Relaxed structures: Zn2SeTe

In Zn2SeTe, every Zn atom was replaced by Cd or Hg. Each began in the structure of Zn2SeTe, and the atoms and the lattice relaxed within its symmetry.

Cd2SeTe (P2), relaxed in PBEsol:
{"group": "P2", "cell": {"a": 7.539, "b": 4.347, "c": 10.003, "beta": 90.02}, "sites": [["Cd", "1b", 0, 0.3881, 0.5], ["Cd", "1d", 0.5, 0.006, 0.5], ["Cd", "2e", 0.2218, 0.7587, 0.1773], ["Cd", "2e", 0.2585, 0.2845, 0.8437], ["Se", "1a", 0, 0.5082, 0], ["Se", "2e", 0.2561, 0.2524, 0.3306], ["Te", "1c", 0.5, 0.9632, 0], ["Te", "2e", 0.2289, 0.7716, 0.6619]]}

Hg2SeTe (P2), relaxed in PBEsol:
{"group": "P2", "cell": {"a": 7.647, "b": 4.384, "c": 9.881, "beta": 90.24}, "sites": [["Hg", "1b", 0, 0.668, 0.5], ["Hg", "1d", 0.5, 0.1372, 0.5], ["Hg", "2e", 0.166, 0.1823, 0.8312], ["Hg", "2e", 0.3185, 0.664, 0.1618], ["Se", "1a", 0, 0.5238, 0], ["Se", "2e", 0.2528, 0.7448, 0.6719], ["Te", "1c", 0.5, 0.0501, 0], ["Te", "2e", 0.2203, 0.2194, 0.3374]]}
